Relaxed structures: MgRh4ZnGa2

One point defect at a time was put into MgRh4ZnGa2: Rh-on-Zn antisite; Ga vacancy (site 2 of 2). The perfect cell has 32 atoms. Its lattice was held, and the atoms relaxed.

MgRh4ZnGa2 (P4/mmm), relaxed in r2SCAN:
{"group": "P4/mmm", "cell": {"a": 4.253, "c": 6.013}, "sites": [["Ga", "1b", 0, 0, 0.5], ["Ga", "1c", 0.5, 0.5, 0], ["Mg", "1a", 0, 0, 0], ["Rh", "4i", 0, 0.5, 0.2554], ["Zn", "1d", 0.5, 0.5, 0.5]]}

MgRh4ZnGa2 (P4/mmm), relaxed in PBEsol:
{"group": "P4/mmm", "cell": {"a": 4.239, "c": 5.995}, "sites": [["Ga", "1b", 0, 0, 0.5], ["Ga", "1c", 0.5, 0.5, 0], ["Mg", "1a", 0, 0, 0], ["Rh", "4i", 0, 0.5, 0.2558], ["Zn", "1d", 0.5, 0.5, 0.5]]}

MgRh4ZnGa2 (P4/mmm), relaxed in r2SCAN+SOC:
{"group": "P4/mmm", "cell": {"a": 4.253, "c": 6.014}, "sites": [["Ga", "1b", 0, 0, 0.5], ["Ga", "1c", 0.5, 0.5, 0], ["Mg", "1a", 0, 0, 0], ["Rh", "4i", 0, 0.5, 0.2555], ["Zn", "1d", 0.5, 0.5, 0.5]]}

A neutral Rh-on-Zn antisite in MgRh4ZnGa2 (P4/mmm), 32-atom cell, relaxed in r2SCAN:
{"group": "I4/mmm", "cell": {"a": 8.506, "c": 12.025}, "sites": [["Ga", "4d", 0, 0.5, 0.25], ["Ga", "4e", 0, 0, 0.2479], ["Ga", "8h", 0.2489, 0.2489, 0], ["Mg", "8f", 0.25, 0.25, 0.25], ["Rh", "2a", 0, 0, 0], ["Rh", "16n", 0, 0.2501, 0.3775], ["Rh", "16n", 0, 0.2522, 0.1227], ["Zn", "2b", 0, 0, 0.5], ["Zn", "4c", 0, 0.5, 0]]}

A neutral Rh-on-Zn antisite in MgRh4ZnGa2 (P4/mmm), 32-atom cell, relaxed in PBEsol:
{"group": "I4/mmm", "cell": {"a": 8.478, "c": 11.989}, "sites": [["Ga", "4d", 0, 0.5, 0.25], ["Ga", "4e", 0, 0, 0.2478], ["Ga", "8h", 0.2488, 0.2488, 0], ["Mg", "8f", 0.25, 0.25, 0.25], ["Rh", "2a", 0, 0, 0], ["Rh", "16n", 0, 0.2502, 0.3777], ["Rh", "16n", 0, 0.2521, 0.1225], ["Zn", "2b", 0, 0, 0.5], ["Zn", "4c", 0, 0.5, 0]]}

A neutral Ga vacancy (site 2 of 2) in MgRh4ZnGa2 (P4/mmm), 32-atom cell, relaxed in r2SCAN:
{"group": "I4/mmm", "cell": {"a": 8.506, "c": 12.025}, "sites": [["Ga", "2a", 0, 0, 0], ["Ga", "4c", 0, 0.5, 0], ["Ga", "8f", 0.25, 0.25, 0.25], ["Mg", "8h", 0.2451, 0.2451, 0.5], ["Rh", "16n", 0, 0.2481, 0.1264], ["Rh", "16n", 0, 0.2525, 0.3701], ["Zn", "4d", 0, 0.5, 0.25], ["Zn", "4e", 0, 0, 0.2549]]}

A neutral Ga vacancy (site 2 of 2) in MgRh4ZnGa2 (P4/mmm), 32-atom cell, relaxed in PBEsol:
{"group": "I4/mmm", "cell": {"a": 8.478, "c": 11.989}, "sites": [["Ga", "2a", 0, 0, 0], ["Ga", "4c", 0, 0.5, 0], ["Ga", "8f", 0.25, 0.25, 0.25], ["Mg", "8h", 0.245, 0.245, 0.5], ["Rh", "16n", 0, 0.2482, 0.1266], ["Rh", "16n", 0, 0.2523, 0.37], ["Zn", "4d", 0, 0.5, 0.25], ["Zn", "4e", 0, 0, 0.2546]]}

A neutral Ga vacancy (site 2 of 2) in MgRh4ZnGa2 (P4/mmm), 32-atom cell, relaxed in r2SCAN+SOC:
{"group": "I4/mmm", "cell": {"a": 8.506, "c": 12.028}, "sites": [["Ga", "2a", 0, 0, 0], ["Ga", "4c", 0, 0.5, 0], ["Ga", "8f", 0.25, 0.25, 0.25], ["Mg", "8h", 0.2452, 0.2452, 0.5], ["Rh", "16n", 0, 0.2482, 0.1265], ["Rh", "16n", 0, 0.2525, 0.3701], ["Zn", "4d", 0, 0.5, 0.25], ["Zn", "4e", 0, 0, 0.2549]]}
